Relaxed structures: PbSnSe3

In a sheet of PbSnSe3, a fraction x of the Se atoms was replaced by S. Every composition used one cell of 10 atoms with 6 of these sites, and the atoms and the in-plane lattice relaxed.

A sheet of PbSnSe3, relaxed in LDA (CP2K):
10
Lattice="0 6.7865 0 -3.9159 0 0 0 0 20.1735" pbc="T T F"
Se -1.958 1.132 6.572
Se 0 4.525 6.572
Sn 0 2.263 8.081
Sn -1.958 5.656 8.081
Se 0 0.001 9.664
Se -1.958 3.394 9.664
Pb -1.958 1.129 12.029
Pb 0 4.523 12.029
Se 0 2.261 13.566
Se -1.958 5.654 13.566

A sheet of Pb2Sn2Se5S, relaxed in rev-vdW-DF2 (VASP):
10
Lattice="0 6.8694 0 -3.9676 0 0 0 0 20.1948" pbc="T T F"
Se -1.984 1.139 6.455
Se 0 4.589 6.458
Sn 0 2.291 8.005
Sn -1.984 5.726 8.009
Se -1.984 3.438 9.625
Se 0 6.869 9.619
Pb -1.984 1.145 12.172
Pb 0 4.576 12.188
S 0 2.29 13.589
Se -1.984 5.72 13.804

A sheet of Pb2Sn2Se5S, relaxed in LDA (CP2K):
10
Lattice="0 6.7382 0 -3.8926 0 0 0 0 20.1948" pbc="T T F"
Se -1.946 1.119 6.566
Se 0 4.502 6.569
Sn 0 2.248 8.084
Sn -1.946 5.618 8.091
Se 0 0.001 9.671
Se -1.946 3.371 9.672
Pb -1.946 1.126 12.076
Pb 0 4.483 12.09
S 0 2.244 13.459
Se -1.946 5.611 13.645

A sheet of PbSnSeS2, relaxed in rev-vdW-DF2 (VASP):
10
Lattice="0 6.7017 0 -3.8656 0 0 0 0 20.0131" pbc="T T F"
Se -1.933 1.103 6.304
S 0 4.473 6.495
Sn 0 2.229 7.893
Sn -1.933 5.587 7.905
S 0 6.699 9.369
Se -1.933 3.355 9.531
Pb -1.933 1.093 12.113
Pb 0 4.495 12.18
S 0 2.223 13.583
S -1.933 5.602 13.667

A sheet of PbSnSeS2, relaxed in LDA (CP2K):
10
Lattice="0 6.5883 0 -3.805 0 0 0 0 20.0131" pbc="T T F"
Se -1.902 1.09 6.443
S 0 4.406 6.623
Sn 0 2.196 7.995
Sn -1.902 5.499 8.013
S 0 0.003 9.462
Se -1.902 3.299 9.599
Pb -1.902 1.066 11.971
Pb 0 4.412 12.048
S 0 2.174 13.4
S -1.902 5.502 13.487

A sheet of Pb2Sn2SeS5, relaxed in rev-vdW-DF2 (VASP):
10
Lattice="0 6.6189 0 -3.8274 0 0 0 0 19.9525" pbc="T T F"
S -1.914 1.101 6.364
S 0 4.423 6.376
Sn 0 2.193 7.8
Sn -1.914 5.536 7.807
S 0 0.005 9.276
Se -1.914 3.313 9.438
Pb -1.914 1.071 12.142
Pb 0 4.434 12.2
S 0 2.191 13.631
S -1.914 5.519 13.712

A sheet of Pb2Sn2SeS5, relaxed in LDA (CP2K):
10
Lattice="0 6.5185 0 -3.7662 0 0 0 0 19.9525" pbc="T T F"
S -1.883 1.079 6.5
S 0 4.36 6.515
Sn 0 2.16 7.912
Sn -1.883 5.452 7.924
S 0 0.004 9.377
Se -1.883 3.264 9.516
Pb -1.883 1.053 11.989
Pb 0 4.368 12.058
S 0 2.155 13.434
S -1.883 5.438 13.523

A sheet of PbSnS3, relaxed in rev-vdW-DF2 (VASP):
10
Lattice="0 6.5703 0 -3.8 0 0 0 0 19.892" pbc="T T F"
S -1.9 1.1 6.397
S 0 4.385 6.397
Sn 0 2.194 7.837
Sn -1.9 5.479 7.837
S 0 0.002 9.32
S -1.9 3.287 9.32
Pb -1.9 1.09 12.079
Pb 0 4.376 12.079
S 0 2.184 13.593
S -1.9 5.47 13.593

A sheet of PbSnS3, relaxed in LDA (CP2K):
10
Lattice="0 6.4889 0 -3.7479 0 0 0 0 19.892" pbc="T T F"
S -1.874 1.083 6.56
S 0 4.327 6.56
Sn 0 2.164 7.971
Sn -1.874 5.408 7.971
S 0 0.001 9.436
S -1.874 3.245 9.436
Pb -1.874 1.08 11.899
Pb 0 4.325 11.899
S 0 2.161 13.361
S -1.874 5.406 13.361
